Relaxed structures: TiSn2S3Se3

A uniaxial stress strained TiSn2S3Se3 along [1-100]. Positive strain is tensile. The atoms and the rest of the lattice relaxed, so that the only stress is the imposed one.

TiSn2S3Se3 (P3m1), relaxed in PBE+D3(BJ) (VASP):
{"group": "P3m1", "cell": {"a": 3.659, "c": 17.565}, "sites": [["S", "1c", "2/3", "1/3", 0.2501], ["S", "1c", "2/3", "1/3", 0.5911], ["S", "1c", "2/3", "1/3", 0.9069], ["Se", "1a", 0, 0, 0.0854], ["Se", "1a", 0, 0, 0.4287], ["Se", "1a", 0, 0, 0.7492], ["Sn", "1b", "1/3", "2/3", 0.3351], ["Sn", "1b", "1/3", "2/3", 0.9918], ["Ti", "1b", "1/3", "2/3", 0.6619]]}

TiSn2S3Se3 (P3m1), -0.8% uniaxial strain along [1-100], relaxed in PBE+D3(BJ) (VASP) (doubtful: the cells may differ in a second way, such as a distortion that only some of them made, so their differences needn't come from the stated change):
{"group": "Cm", "cell": {"a": 6.291, "b": 3.666, "c": 17.606, "beta": 90.11}, "sites": [["S", "2a", 0.1668, 0.5, 0.2502], ["S", "2a", 0.1673, 0.5, 0.9069], ["S", "2a", 0.168, 0.5, 0.5908], ["Se", "2a", 0.0003, 0, 0.0855], ["Se", "2a", 0.0025, 0, 0.7492], ["Se", "2a", 0.5, 0.5, 0.4287], ["Sn", "2a", 0.3335, 0, 0.3351], ["Sn", "2a", 0.3339, 0, 0.9918], ["Ti", "2a", 0.3278, 0, 0.6618]]}

TiSn2S3Se3 (P3m1), -1.6% uniaxial strain along [1-100], relaxed in PBE+D3(BJ) (VASP) (doubtful: the cells may differ in a second way, such as a distortion that only some of them made, so their differences needn't come from the stated change):
{"group": "Cm", "cell": {"a": 6.24, "b": 3.674, "c": 17.646, "beta": 90.28}, "sites": [["S", "2a", 0.1666, 0.5, 0.2502], ["S", "2a", 0.1672, 0.5, 0.907], ["S", "2a", 0.1681, 0.5, 0.5906], ["Se", "2a", 0.0004, 0, 0.0855], ["Se", "2a", 0.0029, 0, 0.7492], ["Se", "2a", 0.4999, 0.5, 0.4287], ["Sn", "2a", 0.3335, 0, 0.3352], ["Sn", "2a", 0.334, 0, 0.9919], ["Ti", "2a", 0.3273, 0, 0.6617]]}

TiSn2S3Se3 (P3m1), -2.4% uniaxial strain along [1-100], relaxed in PBE+D3(BJ) (VASP) (doubtful: the cells may differ in a second way, such as a distortion that only some of them made, so their differences needn't come from the stated change):
{"group": "Cm", "cell": {"a": 6.19, "b": 3.682, "c": 17.682, "beta": 90.47}, "sites": [["S", "2a", 0.1663, 0.5, 0.2502], ["S", "2a", 0.1672, 0.5, 0.907], ["S", "2a", 0.1681, 0.5, 0.5905], ["Se", "2a", 0.0006, 0, 0.0856], ["Se", "2a", 0.0035, 0, 0.7492], ["Se", "2a", 0.4999, 0.5, 0.4288], ["Sn", "2a", 0.3335, 0, 0.3352], ["Sn", "2a", 0.3342, 0, 0.9919], ["Ti", "2a", 0.3268, 0, 0.6616]]}

TiSn2S3Se3 (P3m1), -2.4% uniaxial strain along [1-100], other dimensions held, relaxed in PBE+D3(BJ) (VASP) (doubtful: the cells may differ in a second way, such as a distortion that only some of them made, so their differences needn't come from the stated change):
{"group": "Cm", "cell": {"a": 6.19, "b": 3.661, "c": 17.538, "beta": 90.0}, "sites": [["S", "2a", 0.1674, 0.5, 0.2493], ["S", "2a", 0.1681, 0.5, 0.9063], ["S", "2a", 0.1702, 0.5, 0.5897], ["Se", "2a", 0.0024, 0, 0.75], ["Se", "2a", 0.4981, 0.5, 0.4295], ["Se", "2a", 0.4987, 0.5, 0.0865], ["Sn", "2a", 0.3332, 0, 0.3351], ["Sn", "2a", 0.3338, 0, 0.992], ["Ti", "2a", 0.3281, 0, 0.6617]]}
